Relaxed structures: Sc3GaAl2N6

The amount of O in Sc3GaAl2N6 was varied, by putting it in place of one N atom (next to 3 Al and 1 Sc) in cells of 36, 24 and 12 atoms. In each cell the atoms and the lattice relaxed.

Sc3GaAl2N6 (Cm), relaxed in r2SCAN (VASP):
{"group": "Cm", "cell": {"a": 11.395, "b": 3.357, "c": 7.697, "beta": 96.48}, "sites": [["Al", "2a", 0.2964, 0.5, 0.5726], ["Al", "2a", 0.4345, 0, 0.8802], ["Ga", "2a", 0.0666, 0, 0.6158], ["N", "2a", 0.0066, 0.5, 0.118], ["N", "2a", 0.0644, 0.5, 0.7435], ["N", "2a", 0.2168, 0, 0.4942], ["N", "2a", 0.2297, 0, 0.096], ["N", "2a", 0.3552, 0.5, 0.8105], ["N", "2a", 0.4309, 0.5, 0.4322], ["Sc", "2a", 0.088, 0, 0.2398], ["Sc", "2a", 0.2028, 0.5, 0.9482], ["Sc", "2a", 0.3682, 0, 0.289]]}

Sc3GaAl2N6 (Cm), relaxed in PBEsol (VASP):
{"group": "Cm", "cell": {"a": 11.286, "b": 3.356, "c": 7.656, "beta": 95.76}, "sites": [["Al", "2a", 0.2956, 0.5, 0.5726], ["Al", "2a", 0.4322, 0, 0.8823], ["Ga", "2a", 0.066, 0, 0.616], ["N", "2a", 0.0095, 0.5, 0.1186], ["N", "2a", 0.0645, 0.5, 0.7426], ["N", "2a", 0.2172, 0, 0.4915], ["N", "2a", 0.2315, 0, 0.095], ["N", "2a", 0.354, 0.5, 0.8112], ["N", "2a", 0.4322, 0.5, 0.4295], ["Sc", "2a", 0.0886, 0, 0.2416], ["Sc", "2a", 0.2002, 0.5, 0.95], ["Sc", "2a", 0.3684, 0, 0.2889]]}

O substituting for N (next to 3 Al and 1 Sc) in Sc3GaAl2N6 (Cm), 5.56% O, relaxed in r2SCAN (VASP):
36
Lattice="-5.6297 -5.0412 -0.4263 5.6297 -5.0412 0.4263 -1.2839 0 7.589" pbc="T T T"
Sc -2.27 -5.049 0.201
Sc 3.446 -6.722 0.587
Sc 3.359 -3.353 0.627
Al 0.619 -8.472 0.93
Al 0.619 -4.971 0.93
Al 0.629 -1.68 0.968
N -4.216 -5.047 1.144
O 1.421 -6.722 1.585
N 1.414 -3.355 1.57
N -1.002 -8.385 1.907
N -1.002 -5.058 1.907
N -1.051 -1.68 1.919
Ga -1.265 -6.722 2.875
Ga -1.235 -3.371 2.865
Al -3.906 -5.047 2.989
Ga 4.395 -5.031 3.291
Al 1.749 -6.722 3.436
Al 1.724 -3.355 3.415
N -3.12 -6.722 3.649
N -3.121 -3.357 3.616
N -5.611 -5.042 3.95
N 2.509 -5.044 4.042
N 0.042 -6.722 4.345
N 0.019 -3.36 4.376
Sc 0.564 -8.401 5.495
Sc 0.564 -5.042 5.495
Sc 0.552 -1.68 5.509
Sc -1.967 -6.722 5.682
Sc -1.966 -3.371 5.673
Sc 3.664 -5.031 6.1
N -1.263 -8.397 6.731
N -3.799 -6.722 6.67
N -1.263 -5.047 6.731
N -3.816 -3.359 6.686
N -1.308 -1.68 6.744
N 1.814 -5.043 7.112

O substituting for N (next to 3 Al and 1 Sc) in Sc3GaAl2N6 (Cm), 5.56% O, relaxed in PBEsol (VASP):
36
Lattice="-5.5646 -5.0408 -0.4586 5.5646 -5.0408 0.4586 -1.2229 0 7.5556" pbc="T T T"
Sc -2.209 -5.05 0.182
Sc 3.43 -6.721 0.604
Sc 3.356 -3.351 0.64
Al 0.666 -8.468 0.901
Al 0.666 -4.974 0.901
Al 0.664 -1.68 0.945
N -4.146 -5.05 1.116
O 1.426 -6.721 1.585
N 1.419 -3.351 1.575
N -0.967 -8.383 1.896
N -0.967 -5.06 1.896
N -1.033 -1.68 1.912
Ga -1.186 -3.374 2.841
Ga -1.218 -6.721 2.851
Al -3.831 -5.048 2.959
Ga 4.378 -5.028 3.3
Al 1.764 -6.721 3.437
Al 1.733 -3.353 3.418
N -3.062 -6.721 3.641
N -3.063 -3.36 3.611
N -5.539 -5.042 3.923
N 2.502 -5.041 4.069
N 0.052 -6.721 4.35
N 0.026 -3.359 4.382
Sc 0.585 -8.401 5.478
Sc 0.585 -5.041 5.478
Sc 0.575 -1.68 5.494
Sc -1.922 -6.721 5.633
Sc -1.925 -3.369 5.628
Sc 3.64 -5.032 6.087
N -3.749 -6.721 6.64
N -1.247 -8.398 6.683
N -1.247 -5.044 6.683
N -3.778 -3.356 6.663
N -1.281 -1.68 6.697
N 1.787 -5.045 7.122

O substituting for N (next to 3 Al and 1 Sc) in Sc3GaAl2N6 (Cm), 8.33% O, relaxed in r2SCAN (VASP):
24
Lattice="-5.59 1.6802 -0.4556 0.0024 6.7298 0.0044 1.2335 -3.3694 -7.5933" pbc="T T T"
Sc -0.899 -1.691 -7.434
Sc -0.97 1.683 -7.405
Al -3.677 0.053 -7.129
Al -3.692 3.298 -7.132
N -2.925 1.679 -6.462
O -2.926 5.043 -6.436
N 0.271 -1.703 -5.678
N 0.274 1.692 -5.681
Ga 0.043 -0.004 -4.739
Ga 0.011 3.355 -4.725
Al -2.628 1.677 -4.621
Al -2.62 5.043 -4.586
N -1.846 -0.017 -3.995
N -1.856 3.369 -3.981
N -4.323 1.679 -3.665
N -4.316 5.043 -3.68
Sc -3.787 3.36 -2.532
Sc -3.779 6.729 -2.536
Sc -0.703 -0.006 -1.937
Sc -0.707 3.375 -1.926
N -2.586 3.354 -0.88
N -0.028 5.05 -0.85
N -2.576 6.744 -0.889
N -0.045 1.682 -0.841

O substituting for N (next to 3 Al and 1 Sc) in Sc3GaAl2N6 (Cm), 8.33% O, relaxed in PBEsol (VASP):
24
Lattice="-5.4723 1.6887 -0.5193 0.0037 6.7687 0.0073 1.1152 -3.3919 -7.5422" pbc="T T T"
Sc -0.945 -1.705 -7.39
Sc -1.002 1.69 -7.363
Al -3.552 0.043 -7.221
Al -3.565 3.323 -7.217
N -2.94 1.684 -6.439
O -2.917 5.07 -6.413
N 0.23 -1.719 -5.66
N 0.24 1.709 -5.661
Ga 0.06 -0.004 -4.755
Ga -0.005 3.375 -4.725
Al -2.592 1.68 -4.618
Al -2.587 5.073 -4.582
N -1.838 -0.018 -3.969
N -1.858 3.385 -3.95
N -4.294 1.683 -3.664
N -4.292 5.071 -3.679
Sc -3.75 3.374 -2.57
Sc -3.744 6.763 -2.568
Sc -0.756 -0.008 -1.964
Sc -0.76 3.393 -1.947
N -0.112 1.692 -0.889
N -0.105 5.075 -0.89
N -2.689 3.368 -0.815
N -2.679 6.789 -0.82

O substituting for N (next to 3 Al and 1 Sc) in Sc3GaAl2N6 (Cm), 16.7% O, relaxed in r2SCAN (VASP):
12
Lattice="0 -3.3907 0 -5.4657 1.6954 -0.5223 1.1165 0 -7.5756" pbc="T T T"
Sc -0.922 -1.695 -7.418
Al -3.491 0 -7.285
O -2.921 -1.695 -6.425
N 0.328 -1.695 -5.703
Ga 0.022 0 -4.79
Al -2.619 -1.695 -4.605
N -1.862 0 -4.102
N -4.308 -1.695 -3.704
Sc -3.728 0 -2.553
Sc -0.774 0 -1.996
N -0.112 -1.695 -0.895
N -2.817 0 -0.679

O substituting for N (next to 3 Al and 1 Sc) in Sc3GaAl2N6 (Cm), 16.7% O, relaxed in PBEsol (VASP):
12
Lattice="0 -3.3799 0 -5.4444 1.69 -0.5226 1.1094 0 -7.5522" pbc="T T T"
Sc -0.916 -1.69 -7.397
Al -3.479 0 -7.276
O -2.904 -1.69 -6.416
N 0.317 -1.69 -5.682
Ga 0.02 0 -4.767
Al -2.605 -1.69 -4.587
N -1.851 0 -4.058
N -4.294 -1.69 -3.686
Sc -3.729 0 -2.55
Sc -0.773 0 -1.988
N -0.125 -1.69 -0.901
N -2.792 0 -0.703
